Relaxed structures: YZnSn2

Films of YZnSn2 with (100) faces were cut to different thicknesses. Each has the bulk's composition, and bare surfaces. The in-plane lattice was held at the bulk's, and all atoms relaxed.

The (100) surface of YZnSn2 (P4/nmm), 4.3 Å film, relaxed in r2SCAN:
8
Lattice="4.3363 0 0 0 9.8922 0 0 0 15.1532" pbc="T T F"
Zn 2.168 9.517 6.007
Sn 0 1.021 6.408
Sn 2.168 5.227 6.713
Y 0 7.557 6.805
Y 2.168 2.335 8.349
Sn 0 4.665 8.44
Sn 2.168 8.871 8.746
Zn 0 0.375 9.147

The (100) surface of YZnSn2 (P4/nmm), 4.3 Å film, relaxed in PBEsol:
8
Lattice="4.3065 0 0 0 9.6644 0 0 0 15.1532" pbc="T T F"
Zn 2.153 9.38 5.998
Sn 0 1.115 6.485
Sn 2.153 5.097 6.703
Y 0 7.407 6.683
Y 2.153 2.258 8.47
Sn 0 4.567 8.45
Sn 2.153 8.55 8.669
Zn 0 0.285 9.155

The (100) surface of YZnSn2 (P4/nmm), 6.5 Å film, relaxed in r2SCAN:
12
Lattice="4.3363 0 0 0 9.8922 0 0 0 17.3065" pbc="T T F"
Zn 2.168 9.783 6.199
Sn 0 1.336 6.353
Y 0 7.753 6.379
Sn 2.168 5.428 6.591
Y 2.168 2.435 8.653
Sn 0 4.844 8.653
Sn 2.168 7.9 8.653
Zn 0 9.783 8.653
Sn 2.168 5.428 10.715
Y 0 7.753 10.928
Sn 0 1.336 10.953
Zn 2.168 9.783 11.107

The (100) surface of YZnSn2 (P4/nmm), 6.5 Å film, relaxed in PBEsol:
12
Lattice="4.3065 0 0 0 9.6644 0 0 0 17.3065" pbc="T T F"
Sn 0 1.416 6.356
Y 0 7.545 6.417
Zn 2.153 9.573 6.36
Sn 2.153 5.178 6.549
Y 2.153 2.411 8.653
Sn 0 4.786 8.653
Sn 2.153 7.651 8.653
Zn 0 9.597 8.653
Sn 2.153 5.178 10.758
Y 0 7.545 10.89
Zn 2.153 9.573 10.946
Sn 0 1.416 10.951

The (100) surface of YZnSn2 (P4/nmm), 8.6 Å film, relaxed in r2SCAN:
16
Lattice="4.3363 0 0 0 9.8922 0 0 0 19.4597" pbc="T T F"
Sn 0 1.112 6.29
Sn 2.168 5.21 6.49
Y 0 7.627 6.571
Zn 2.168 9.718 7.049
Y 2.168 2.561 8.38
Sn 0 5.038 8.518
Sn 2.168 7.691 8.823
Zn 0 9.836 8.89
Zn 2.168 0.056 10.569
Sn 0 2.202 10.636
Sn 2.168 4.854 10.942
Y 0 7.331 11.08
Zn 0 0.174 12.41
Y 2.168 2.265 12.889
Sn 0 4.682 12.97
Sn 2.168 8.78 13.169

The (100) surface of YZnSn2 (P4/nmm), 8.6 Å film, relaxed in PBEsol:
16
Lattice="4.3065 0 0 0 9.6644 0 0 0 19.4597" pbc="T T F"
Sn 0 1.208 6.328
Sn 2.153 5.006 6.509
Y 0 7.412 6.562
Zn 2.153 9.485 6.88
Y 2.153 2.447 8.449
Sn 0 4.89 8.549
Sn 2.153 7.541 8.781
Zn 0 9.613 8.855
Zn 2.153 0.051 10.604
Sn 0 2.124 10.679
Sn 2.153 4.775 10.911
Y 0 7.218 11.011
Zn 0 0.179 12.58
Y 2.153 2.252 12.898
Sn 0 4.659 12.95
Sn 2.153 8.456 13.132
